Relaxed structures: LaYTa2O8

Biaxial strain was applied to LaYTa2O8 in the (001) plane. Positive strain is tensile. Indices refer to the conventional cell of the ordered crystal (P2). The atoms and the rest of the lattice relaxed, so that the only stress is the imposed one.

LaYTa2O8 (P2), -2.4% biaxial strain in the (001) plane, relaxed in r2SCAN:
{"group": "P2", "cell": {"a": 5.088, "b": 5.469, "c": 5.497, "beta": 96.3}, "sites": [["La", "1a", 0, 0.2329, 0], ["O", "2e", 0.2554, 0.0806, 0.3631], ["O", "2e", 0.2589, 0.9091, 0.8429], ["O", "2e", 0.2671, 0.5668, 0.2386], ["O", "2e", 0.2701, 0.4444, 0.7301], ["Ta", "1c", 0.5, 0.692, 0], ["Ta", "1d", 0.5, 0.309, 0.5], ["Y", "1b", 0, 0.7643, 0.5]]}

LaYTa2O8 (P2), -2.4% biaxial strain in the (001) plane, relaxed in PBEsol:
{"group": "P2", "cell": {"a": 5.069, "b": 5.421, "c": 5.474, "beta": 96.56}, "sites": [["La", "1a", 0, 0.233, 0], ["O", "2e", 0.2541, 0.0778, 0.3624], ["O", "2e", 0.2578, 0.9123, 0.8421], ["O", "2e", 0.2666, 0.5648, 0.2385], ["O", "2e", 0.2682, 0.4459, 0.7298], ["Ta", "1c", 0.5, 0.6919, 0], ["Ta", "1d", 0.5, 0.3094, 0.5], ["Y", "1b", 0, 0.7639, 0.5]]}

LaYTa2O8 (P2), -1.2% biaxial strain in the (001) plane, relaxed in r2SCAN:
{"group": "P2", "cell": {"a": 5.15, "b": 5.536, "c": 5.447, "beta": 96.5}, "sites": [["La", "1a", 0, 0.2327, 0], ["O", "2e", 0.2551, 0.0849, 0.3658], ["O", "2e", 0.2568, 0.9046, 0.8459], ["O", "2e", 0.269, 0.5683, 0.2436], ["O", "2e", 0.2746, 0.4424, 0.7364], ["Ta", "1c", 0.5, 0.6897, 0], ["Ta", "1d", 0.5, 0.3114, 0.5], ["Y", "1b", 0, 0.7658, 0.5]]}

LaYTa2O8 (P2), -1.2% biaxial strain in the (001) plane, relaxed in PBEsol:
{"group": "P2", "cell": {"a": 5.131, "b": 5.488, "c": 5.424, "beta": 96.78}, "sites": [["La", "1a", 0, 0.233, 0], ["O", "2e", 0.2537, 0.0819, 0.3653], ["O", "2e", 0.2555, 0.908, 0.8454], ["O", "2e", 0.2684, 0.566, 0.2429], ["O", "2e", 0.2722, 0.4443, 0.7354], ["Ta", "1c", 0.5, 0.6898, 0], ["Ta", "1d", 0.5, 0.3116, 0.5], ["Y", "1b", 0, 0.7652, 0.5]]}

LaYTa2O8 (P2), +1.2% biaxial strain in the (001) plane, relaxed in r2SCAN:
{"group": "P2", "cell": {"a": 5.276, "b": 5.671, "c": 5.351, "beta": 96.57}, "sites": [["La", "1a", 0, 0.2326, 0], ["O", "2e", 0.254, 0.8955, 0.8499], ["O", "2e", 0.2547, 0.0939, 0.3695], ["O", "2e", 0.2731, 0.5723, 0.2541], ["O", "2e", 0.2848, 0.4367, 0.7501], ["Ta", "1c", 0.5, 0.6862, 0], ["Ta", "1d", 0.5, 0.3147, 0.5], ["Y", "1b", 0, 0.7696, 0.5]]}

LaYTa2O8 (P2), +1.2% biaxial strain in the (001) plane, relaxed in PBEsol:
{"group": "P2", "cell": {"a": 5.256, "b": 5.621, "c": 5.329, "beta": 96.91}, "sites": [["La", "1a", 0, 0.2331, 0], ["O", "2e", 0.2523, 0.8992, 0.85], ["O", "2e", 0.2534, 0.0905, 0.3692], ["O", "2e", 0.2723, 0.5696, 0.2522], ["O", "2e", 0.2814, 0.4394, 0.7475], ["Ta", "1c", 0.5, 0.6867, 0], ["Ta", "1d", 0.5, 0.3147, 0.5], ["Y", "1b", 0, 0.7682, 0.5]]}

LaYTa2O8 (P2), +2.4% biaxial strain in the (001) plane, relaxed in r2SCAN:
{"group": "P2", "cell": {"a": 5.305, "b": 5.738, "c": 5.338, "beta": 96.41}, "sites": [["La", "1a", 0, 0.7673, 0], ["O", "2e", 0.1489, 0.1093, 0.7467], ["O", "2e", 0.2422, 0.5672, 0.7093], ["O", "2e", 0.2601, 0.425, 0.2754], ["O", "2e", 0.3707, 0.9013, 0.2546], ["Ta", "1b", 0, 0.3152, 0.5], ["Ta", "1d", 0.5, 0.6842, 0.5], ["Y", "1c", 0.5, 0.2276, 0]]}

LaYTa2O8 (P2), +2.4% biaxial strain in the (001) plane, relaxed in PBEsol:
{"group": "P2", "cell": {"a": 5.283, "b": 5.688, "c": 5.318, "beta": 96.81}, "sites": [["La", "1a", 0, 0.7667, 0], ["O", "2e", 0.1489, 0.1054, 0.7485], ["O", "2e", 0.2455, 0.5642, 0.7132], ["O", "2e", 0.2576, 0.4279, 0.2745], ["O", "2e", 0.3702, 0.905, 0.2534], ["Ta", "1b", 0, 0.3145, 0.5], ["Ta", "1d", 0.5, 0.6843, 0.5], ["Y", "1c", 0.5, 0.2297, 0]]}

LaYTa2O8 (P2), +2.4% biaxial strain in the (001) plane, other dimensions held, relaxed in r2SCAN:
{"group": "P2", "cell": {"a": 5.338, "b": 5.738, "c": 5.4, "beta": 96.75}, "sites": [["La", "1a", 0, 0.2319, 0], ["O", "2e", 0.253, 0.8886, 0.8521], ["O", "2e", 0.2535, 0.101, 0.3721], ["O", "2e", 0.2758, 0.5763, 0.2594], ["O", "2e", 0.2915, 0.4308, 0.7575], ["Ta", "1c", 0.5, 0.6823, 0], ["Ta", "1d", 0.5, 0.3181, 0.5], ["Y", "1b", 0, 0.7745, 0.5]]}

LaYTa2O8 (P2), +2.4% biaxial strain in the (001) plane, other dimensions held, relaxed in PBEsol:
{"group": "P2", "cell": {"a": 5.318, "b": 5.688, "c": 5.378, "beta": 97.06}, "sites": [["La", "1a", 0, 0.2324, 0], ["O", "2e", 0.2512, 0.8924, 0.8523], ["O", "2e", 0.2521, 0.0975, 0.3717], ["O", "2e", 0.2749, 0.5734, 0.2571], ["O", "2e", 0.2878, 0.4338, 0.7545], ["Ta", "1c", 0.5, 0.6829, 0], ["Ta", "1d", 0.5, 0.3179, 0.5], ["Y", "1b", 0, 0.7728, 0.5]]}
